Tetragonal Hf4Ru5Zn from first principles

The starting structure is a calculated one from the Alexandria database (agm006112784).

How was it computed?
We optimised the atoms and lattice with plane-wave r2SCAN in our DFT code, keeping the symmetry. For comparison we relaxed it with the hybrid HSE06 (our DFT code), PBEsol (our DFT code) and the machine-learned potential PET-MAD-S 1.6.

Computing times, on virtual CPUs of a shared AMD EPYC server
Method | k-points | One run
r2SCAN (our DFT code) | 10×10×2 | 72 s on 1 CPU
PBEsol (our DFT code) | 10×10×2 | 47 s on 1 CPU
TASK (VASP) | 10×10×2 | not given
r2SCAN+SOC (our DFT code) | 10×10×2 | 2 min on 2 CPUs
HSE03+SOC (our DFT code) | 10×10×2 | 3.4 min on 16 CPUs
HSE06 (our DFT code) | 10×10×2 | 56 s on 8 CPUs
PET-MAD-S 1.6 | n/a | under 1 s on 1 CPU
PBEsol+DMFT (w2dynamics) | 12×12×2 | not given
One run is the wall time to compute the 10-atom cell from scratch, at fixed geometry with those k-points, plus any analysis of its bands, orbitals and charges, which differs between methods. DMFT's k-points and times are for primitive cells, which can have fewer atoms, and one run covers its bands and all the iterations of its loop.

HSE06 tends to make a metal's bands too wide and its moments too large, so a GGA is often nearer to measurement. The density of states is a broadened average over interpolated bands, and can be 20% or more from the value at the Fermi level itself.

What does the calculation predict?
Property | r2SCAN | HSE06 | PBEsol | PET-MAD-S 1.6
Formation energy (eV/atom) | −0.705 | −0.833 | −0.612 | −0.716
Volume per atom (Å³) | 16.16 | 16.16 | 15.86 | 16.23
Bulk modulus (GPa) | n/a | n/a | 213 | 162
Density of states at E_F (states/eV per atom) | 0.33 | 0.27 | 0.36 | n/a
Shear modulus (GPa) | n/a | n/a | 102 | 91
Debye temperature from elasticity (K) | n/a | n/a | 363 | 344
Highest phonon at Γ (cm⁻¹) | n/a | n/a | 225 | 214

It has no band gap in r2SCAN. It has none in HSE03+SOC or HSE06 either. Dynamical mean-field theory (PBEsol+DMFT in w2dynamics; U = 4.7 eV and J = 0.62 eV on Ru d) describes the paramagnet at 600 K. Such results depend on U and J. The paramagnet is a Fermi liquid. It has a mass enhancement of 1.1 and no large unscreened d moment.

What is known of its stability?
At 0 K, PBEsol finds no imaginary vibration at the zone centre.

Where are the atoms?
The crystal is tetragonal (P4/mmm). Its primitive cell in extended XYZ format, in Å:
10
Lattice="3.216 0 0 0 3.216 0 0 0 15.622" pbc="T T T"
Zn 0 0 7.811
Ru 1.608 1.608 0
Ru 1.608 1.608 3.2
Ru 1.608 1.608 12.422
Ru 1.608 1.608 6.4
Ru 1.608 1.608 9.222
Hf 0 0 1.633
Hf 0 0 13.989
Hf 0 0 4.9
Hf 0 0 10.723